CaAg2SnSSe3 (P1)

CaAg2SnSSe3 was modelled from SrAg2GeSSe3 (P1) by replacing Sr by Ca, then replacing Ge by Sn.

Method
We optimised the atoms and lattice with plane-wave PBEsol in VASP. We then ran the hybrid HSE06 (VASP) on the result. For comparison we relaxed it with the machine-learned potential MACE-MPA-0.

Computing times, on virtual CPUs of a shared AMD EPYC server
Method | k-points | One run
PBEsol (VASP) | 8×8×8 | 7.9 min on 16 CPUs
HSE06 (VASP) | 4×4×4 | 57 min on 16 CPUs
MACE-MPA-0 | n/a | under 1 s on 1 CPU
One run is the wall time to compute the 8-atom cell from scratch, at fixed geometry with those k-points, plus any analysis of its bands, orbitals and charges, which differs between methods.

The formation energy's elemental references include the S8 molecule.

Properties
Band gap (eV): PBEsol gives 0.04, HSE06 gives 0.90
Formation energy (eV/atom): PBEsol gives −0.619, MACE-MPA-0 gives −0.655
Volume per atom (Å³): PBEsol gives 24.83, MACE-MPA-0 gives 26.78
Bulk modulus (GPa): MACE-MPA-0 gives 24

Stability
At 0 K, MACE-MPA-0 finds it unstable, with imaginary vibration in a supercell of 64 atoms (down to 25i cm⁻¹).

Structure
The crystal is triclinic (P1). Its primitive cell in extended XYZ format, in Å:
8
Lattice="6.2253 0.0277 0.4274 -2.4388 5.8376 -0.2678 -1.9299 -2.7508 5.371" pbc="T T T"
S 3.461 3.622 0.985
Sn 1.046 3.535 0.977
Se -1.546 -0.516 4.24
Se 2.575 0.075 1.302
Se 0.2 2.436 3.105
Ca 1.545 -0.68 4.035
Ag 0.037 0.01 0.02
Ag 4.466 1.462 2.266

Ca has 1 S at 2.79 and 3 Se at 3.01 to 3.10 Å; Sn has 1 S at 2.42 and 3 Se at 2.54 to 2.56 Å.